Relaxed structures: ZrAuCu4

Biaxial strain was applied to ZrAuCu4 in the (111) plane. Positive strain is tensile. The atoms and the rest of the lattice relaxed, so that the only stress is the imposed one.

ZrAuCu4 (F-43m), relaxed in AM05 (VASP):
{"group": "F-43m", "cell": {"a": 6.88}, "sites": [["Au", "4d", 0.25, 0.25, 0.75], ["Cu", "16e", 0.1247, 0.1247, 0.3753], ["Zr", "4a", 0, 0, 0]]}

ZrAuCu4 (F-43m), relaxed in mBEEF (VASP):
{"group": "F-43m", "cell": {"a": 6.891}, "sites": [["Au", "4d", 0.25, 0.25, 0.75], ["Cu", "16e", 0.1243, 0.1243, 0.3757], ["Zr", "4a", 0, 0, 0]]}

ZrAuCu4 (F-43m), relaxed in HSE06 (our DFT code):
{"group": "F-43m", "cell": {"a": 6.962}, "sites": [["Au", "4d", 0.25, 0.25, 0.75], ["Cu", "16e", 0.1246, 0.1246, 0.3754], ["Zr", "4a", 0, 0, 0]]}

ZrAuCu4 (F-43m), relaxed in HISS (our DFT code):
{"group": "F-43m", "cell": {"a": 6.949}, "sites": [["Au", "4c", 0.25, 0.25, 0.25], ["Cu", "16e", 0.1246, 0.1246, 0.6246], ["Zr", "4a", 0, 0, 0]]}

ZrAuCu4 (F-43m), -1.6% biaxial strain in the (111) plane, relaxed in r2SCAN (our DFT code):
{"group": "R3m", "cell": {"a": 4.815, "c": 12.143}, "sites": [["Au", "3a", 0, 0, 0.7511], ["Cu", "3a", 0, 0, 0.3752], ["Cu", "9b", 0.1671, 0.3342, 0.208], ["Zr", "3a", 0, 0, 0.9999]]}

ZrAuCu4 (F-43m), -1.6% biaxial strain in the (111) plane, relaxed in PBEsol (our DFT code):
{"group": "R3m", "cell": {"a": 4.787, "c": 12.075}, "sites": [["Au", "3a", 0, 0, 0.249], ["Cu", "3a", 0, 0, 0.6248], ["Cu", "9b", 0.0008, 0.5004, 0.1253], ["Zr", "3a", 0, 0, 0.0002]]}

ZrAuCu4 (F-43m), -1.6% biaxial strain in the (111) plane, relaxed in r2SCAN+SOC (our DFT code):
{"group": "R3m", "cell": {"a": 4.811, "c": 12.135}, "sites": [["Au", "3a", 0, 0, 0.751], ["Cu", "3a", 0, 0, 0.3752], ["Cu", "9b", 0.1671, 0.3342, 0.2079], ["Zr", "3a", 0, 0, 0.9999]]}

ZrAuCu4 (F-43m), -1.6% biaxial strain in the (111) plane, relaxed in HSE06 (our DFT code):
{"group": "R3m", "cell": {"a": 4.844, "c": 12.209}, "sites": [["Au", "3a", 0, 0, 0.2493], ["Cu", "3a", 0, 0, 0.6247], ["Cu", "9b", 0.0009, 0.5005, 0.1254], ["Zr", "3a", 0, 0, 0]]}

ZrAuCu4 (F-43m), -0.8% biaxial strain in the (111) plane, relaxed in r2SCAN (our DFT code):
{"group": "R3m", "cell": {"a": 4.854, "c": 12.062}, "sites": [["Au", "3a", 0, 0, 0.7505], ["Cu", "3a", 0, 0, 0.3753], ["Cu", "9b", 0.1671, 0.3343, 0.2081], ["Zr", "3a", 0, 0, 0]]}

ZrAuCu4 (F-43m), -0.8% biaxial strain in the (111) plane, relaxed in PBEsol (our DFT code):
{"group": "R3m", "cell": {"a": 4.826, "c": 11.994}, "sites": [["Au", "3a", 0, 0, 0.2495], ["Cu", "3a", 0, 0, 0.6247], ["Cu", "9b", 0.0009, 0.5004, 0.1252], ["Zr", "3a", 0, 0, 0]]}

ZrAuCu4 (F-43m), -0.8% biaxial strain in the (111) plane, relaxed in r2SCAN+SOC (our DFT code):
{"group": "R3m", "cell": {"a": 4.85, "c": 12.053}, "sites": [["Au", "3a", 0, 0, 0.7505], ["Cu", "3a", 0, 0, 0.3753], ["Cu", "9b", 0.1671, 0.3343, 0.2081], ["Zr", "3a", 0, 0, 0]]}

ZrAuCu4 (F-43m), -0.8% biaxial strain in the (111) plane, relaxed in HSE06 (our DFT code):
{"group": "R3m", "cell": {"a": 4.884, "c": 12.133}, "sites": [["Au", "3a", 0, 0, 0.7504], ["Cu", "3a", 0, 0, 0.3753], ["Cu", "9b", 0.1672, 0.3343, 0.2081], ["Zr", "3a", 0, 0, 0]]}

ZrAuCu4 (F-43m), +0.8% biaxial strain in the (111) plane, relaxed in r2SCAN (our DFT code):
{"group": "R3m", "cell": {"a": 4.932, "c": 11.91}, "sites": [["Au", "3a", 0, 0, 0.2505], ["Cu", "3a", 0, 0, 0.6245], ["Cu", "9b", 0.001, 0.5005, 0.125], ["Zr", "3a", 0, 0, 0]]}

ZrAuCu4 (F-43m), +0.8% biaxial strain in the (111) plane, relaxed in PBEsol (our DFT code):
{"group": "R3m", "cell": {"a": 4.904, "c": 11.842}, "sites": [["Au", "3a", 0, 0, 0.7495], ["Cu", "3a", 0, 0, 0.3754], ["Cu", "9b", 0.1671, 0.3343, 0.2083], ["Zr", "3a", 0, 0, 0]]}

ZrAuCu4 (F-43m), +0.8% biaxial strain in the (111) plane, relaxed in r2SCAN+SOC (our DFT code):
{"group": "R3m", "cell": {"a": 4.928, "c": 11.9}, "sites": [["Au", "3a", 0, 0, 0.7495], ["Cu", "3a", 0, 0, 0.3755], ["Cu", "9b", 0.1672, 0.3344, 0.2083], ["Zr", "3a", 0, 0, 0.9999]]}

ZrAuCu4 (F-43m), +0.8% biaxial strain in the (111) plane, relaxed in HSE06 (our DFT code):
{"group": "R3m", "cell": {"a": 4.962, "c": 11.988}, "sites": [["Au", "3a", 0, 0, 0.7497], ["Cu", "3a", 0, 0, 0.3755], ["Cu", "9b", 0.1672, 0.3344, 0.2083], ["Zr", "3a", 0, 0, 0.9999]]}

ZrAuCu4 (F-43m), +1.6% biaxial strain in the (111) plane, relaxed in r2SCAN (our DFT code):
{"group": "R3m", "cell": {"a": 4.971, "c": 11.836}, "sites": [["Au", "3a", 0, 0, 0.749], ["Cu", "3a", 0, 0, 0.3756], ["Cu", "9b", 0.1672, 0.3343, 0.2085], ["Zr", "3a", 0, 0, 0.9999]]}

ZrAuCu4 (F-43m), +1.6% biaxial strain in the (111) plane, relaxed in PBEsol (our DFT code):
{"group": "R3m", "cell": {"a": 4.943, "c": 11.768}, "sites": [["Au", "3a", 0, 0, 0.7491], ["Cu", "3a", 0, 0, 0.3755], ["Cu", "9b", 0.1671, 0.3342, 0.2085], ["Zr", "3a", 0, 0, 0.9999]]}

ZrAuCu4 (F-43m), +1.6% biaxial strain in the (111) plane, relaxed in AM05 (VASP):
{"group": "R3m", "cell": {"a": 4.943, "c": 11.771}, "sites": [["Au", "3a", 0, 0, 0.7491], ["Cu", "3a", 0, 0, 0.3756], ["Cu", "9b", 0.1671, 0.3343, 0.2085], ["Zr", "3a", 0, 0, 0.9998]]}

ZrAuCu4 (F-43m), +1.6% biaxial strain in the (111) plane, relaxed in mBEEF (VASP):
{"group": "R3m", "cell": {"a": 4.95, "c": 11.76}, "sites": [["Au", "3a", 0, 0, 0.748], ["Cu", "3a", 0, 0, 0.3766], ["Cu", "9b", 0.167, 0.334, 0.2088], ["Zr", "3a", 0, 0, 0.999]]}

ZrAuCu4 (F-43m), +1.6% biaxial strain in the (111) plane, relaxed in r2SCAN+SOC (our DFT code):
{"group": "R3m", "cell": {"a": 4.967, "c": 11.826}, "sites": [["Au", "3a", 0, 0, 0.7491], ["Cu", "3a", 0, 0, 0.3756], ["Cu", "9b", 0.1672, 0.3344, 0.2085], ["Zr", "3a", 0, 0, 0.9998]]}

ZrAuCu4 (F-43m), +1.6% biaxial strain in the (111) plane, relaxed in HSE06 (our DFT code):
{"group": "R3m", "cell": {"a": 5.002, "c": 11.919}, "sites": [["Au", "3a", 0, 0, 0.7494], ["Cu", "3a", 0, 0, 0.3755], ["Cu", "9b", 0.1672, 0.3344, 0.2085], ["Zr", "3a", 0, 0, 0.9998]]}

ZrAuCu4 (F-43m), +1.6% biaxial strain in the (111) plane, relaxed in HISS (our DFT code):
{"group": "R3m", "cell": {"a": 4.992, "c": 11.897}, "sites": [["Au", "3a", 0, 0, 0.7494], ["Cu", "3a", 0, 0, 0.3756], ["Cu", "9b", 0.1673, 0.3345, 0.2084], ["Zr", "3a", 0, 0, 0.9997]]}

ZrAuCu4 (F-43m), +1.6% biaxial strain in the (111) plane, other dimensions held, relaxed in r2SCAN (our DFT code):
{"group": "R3m", "cell": {"a": 4.971, "c": 11.985}, "sites": [["Au", "3a", 0, 0, 0.7494], ["Cu", "3a", 0, 0, 0.3755], ["Cu", "9b", 0.1672, 0.3343, 0.2084], ["Zr", "3a", 0, 0, 0]]}

ZrAuCu4 (F-43m), +1.6% biaxial strain in the (111) plane, other dimensions held, relaxed in PBEsol (our DFT code):
{"group": "R3m", "cell": {"a": 4.943, "c": 11.916}, "sites": [["Au", "3a", 0, 0, 0.7495], ["Cu", "3a", 0, 0, 0.3754], ["Cu", "9b", 0.1671, 0.3342, 0.2084], ["Zr", "3a", 0, 0, 0]]}

ZrAuCu4 (F-43m), +1.6% biaxial strain in the (111) plane, other dimensions held, relaxed in r2SCAN+SOC (our DFT code):
{"group": "R3m", "cell": {"a": 4.967, "c": 11.976}, "sites": [["Au", "3a", 0, 0, 0.7494], ["Cu", "3a", 0, 0, 0.3755], ["Cu", "9b", 0.1672, 0.3343, 0.2084], ["Zr", "3a", 0, 0, 0.9999]]}

ZrAuCu4 (F-43m), +1.6% biaxial strain in the (111) plane, other dimensions held, relaxed in HSE06 (our DFT code):
{"group": "R3m", "cell": {"a": 5.002, "c": 12.059}, "sites": [["Au", "3a", 0, 0, 0.7496], ["Cu", "3a", 0, 0, 0.3755], ["Cu", "9b", 0.1672, 0.3344, 0.2084], ["Zr", "3a", 0, 0, 0.9999]]}
